Relaxed structures: Mg7Ta

In Mg7Ta, every Ta atom was replaced by V or Nb. Each began in the structure of Mg7Ta, and the atoms and the lattice relaxed within its symmetry.

Mg7Nb (Fm-3m), relaxed in PBE (VASP):
{"group": "Fm-3m", "cell": {"a": 8.787}, "sites": [["Mg", "4b", 0, 0, 0.5], ["Mg", "24d", 0, 0.25, 0.25], ["Nb", "4a", 0, 0, 0]]}
